LaPd8In2 (P-1)

The starting structure is a calculated one from the Alexandria database (agm003532843).

How was it computed?
The geometry is from r2SCAN (our DFT code, 500 eV cutoff) under symmetry constraints. Single-point runs followed with the hybrid HSE06 (our DFT code). Values from PBEsol (our DFT code) and the machine-learned potential PET-OMat-S follow a separate relaxation.

Computing times, on virtual CPUs of a shared AMD EPYC server
Method | k-points | One run
r2SCAN (our DFT code) | 8×5×5 | 1.8 min on 2 CPUs
r2SCAN (VASP) | 8×5×5 | not given
PBEsol (our DFT code) | 8×5×5 | 2.2 min on 1 CPU
r2SCAN+SOC (our DFT code) | 8×5×5 | 2.1 min on 6 CPUs
HSE06 (our DFT code) | 8×5×5 | 2.3 min on 8 CPUs
PET-OMat-S | n/a | under 1 s on 1 CPU
One run is the wall time to compute the 11-atom cell from scratch, at fixed geometry with those k-points, plus any analysis of its bands, orbitals and charges, which differs between methods.

To within 0.02 Å, the relaxed crystal has the higher symmetry C2/m. In a test of crystals so near a higher symmetry, about one in twenty had stopped over 1 meV per atom short of its minimum. HSE06 tends to make a metal's bands too wide and its moments too large, so a GGA is often nearer to measurement. The density of states is a broadened average over interpolated bands, and can be 20% or more from the value at the Fermi level itself.

Where are the atoms?
data_LaPd8In2
_symmetry_space_group_name_H-M 'P-1'
_symmetry_Int_Tables_number 2
_cell_length_a 4.178
_cell_length_b 6.544
_cell_length_c 7.562
_cell_angle_alpha 73.03
_cell_angle_beta 73.99
_cell_angle_gamma 89.99
loop_
_atom_site_label
_atom_site_fract_x
_atom_site_fract_y
_atom_site_fract_z
Pd1 0.0957 0.4698 0.8086
Pd2 0.8177 0.0826 0.3644
Pd3 0.3527 0.7887 0.2944
Pd4 0.4592 0.282 0.0812
In1 0.2808 0.3405 0.4387
La1 0 0 0

What does the calculation predict?
Property | Method and value
Formation energy (eV/atom) | r2SCAN gives −0.565, PBEsol gives −0.519, PET-OMat-S gives −0.529
Volume per atom (Å³) | r2SCAN gives 17.21, PBEsol gives 16.72, PET-OMat-S gives 17.68
Bulk modulus (GPa) | PBEsol gives 142, PET-OMat-S gives 115
Density of states within 0.4 eV of E_F (states/eV per atom) | r2SCAN gives 0.40, HSE06 gives 0.32, PBEsol gives 0.43
Shear modulus (GPa) | PBEsol gives 39, PET-OMat-S gives 30
Debye temperature from elasticity (K) | PBEsol gives 247, PET-OMat-S gives 219

It has no band gap in r2SCAN. It has none in HSE06 either.

What is known of its stability?
At 0 K, PBEsol finds no imaginary vibration at the zone centre.